Relaxed structures: Y

Biaxial strain was applied to pure Y in the (0001) plane. Positive strain is tensile. The atoms and the rest of the lattice relaxed, so that the only stress is the imposed one.

Y (P63/mmc), -1.2% biaxial strain in the (0001) plane, relaxed in PBEsol (VASP):
{"group": "P6_3/mmc", "cell": {"a": 3.55, "c": 5.632}, "sites": [["Y", "2c", "1/3", "2/3", 0.25]]}

Y (P63/mmc), -1.2% biaxial strain in the (0001) plane, relaxed in PBE (Quantum ESPRESSO):
{"group": "P6_3/mmc", "cell": {"a": 3.61, "c": 5.736}, "sites": [["Y", "2c", "1/3", "2/3", 0.25]]}

Y (P63/mmc), -1.2% biaxial strain in the (0001) plane, relaxed in r2SCAN (VASP):
{"group": "P6_3/mmc", "cell": {"a": 3.641, "c": 5.741}, "sites": [["Y", "2c", "1/3", "2/3", 0.25]]}

Y (P63/mmc), +1.2% biaxial strain in the (0001) plane, relaxed in PBEsol (VASP):
{"group": "P6_3/mmc", "cell": {"a": 3.636, "c": 5.554}, "sites": [["Y", "2c", "1/3", "2/3", 0.25]]}

Y (P63/mmc), +1.2% biaxial strain in the (0001) plane, relaxed in PBE (Quantum ESPRESSO):
{"group": "P6_3/mmc", "cell": {"a": 3.698, "c": 5.66}, "sites": [["Y", "2c", "1/3", "2/3", 0.25]]}

Y (P63/mmc), +1.2% biaxial strain in the (0001) plane, relaxed in r2SCAN (VASP):
{"group": "P6_3/mmc", "cell": {"a": 3.729, "c": 5.668}, "sites": [["Y", "2c", "1/3", "2/3", 0.25]]}

Y (P63/mmc), +2.4% biaxial strain in the (0001) plane, relaxed in PBEsol (VASP):
{"group": "P6_3/mmc", "cell": {"a": 3.679, "c": 5.518}, "sites": [["Y", "2c", "1/3", "2/3", 0.25]]}

Y (P63/mmc), +2.4% biaxial strain in the (0001) plane, relaxed in PBE (Quantum ESPRESSO):
{"group": "P6_3/mmc", "cell": {"a": 3.741, "c": 5.625}, "sites": [["Y", "2c", "1/3", "2/3", 0.25]]}

Y (P63/mmc), +2.4% biaxial strain in the (0001) plane, relaxed in r2SCAN (VASP):
{"group": "P6_3/mmc", "cell": {"a": 3.774, "c": 5.635}, "sites": [["Y", "2c", "1/3", "2/3", 0.25]]}

Y (P63/mmc), +2.4% biaxial strain in the (0001) plane, other dimensions held, relaxed in PBEsol (VASP):
{"group": "P6_3/mmc", "cell": {"a": 3.679, "c": 5.592}, "sites": [["Y", "2c", "1/3", "2/3", 0.25]]}

Y (P63/mmc), +2.4% biaxial strain in the (0001) plane, other dimensions held, relaxed in PBE (Quantum ESPRESSO):
{"group": "P6_3/mmc", "cell": {"a": 3.741, "c": 5.696}, "sites": [["Y", "2c", "1/3", "2/3", 0.25]]}

Y (P63/mmc), +2.4% biaxial strain in the (0001) plane, other dimensions held, relaxed in r2SCAN (VASP):
{"group": "P6_3/mmc", "cell": {"a": 3.774, "c": 5.703}, "sites": [["Y", "2c", "1/3", "2/3", 0.25]]}
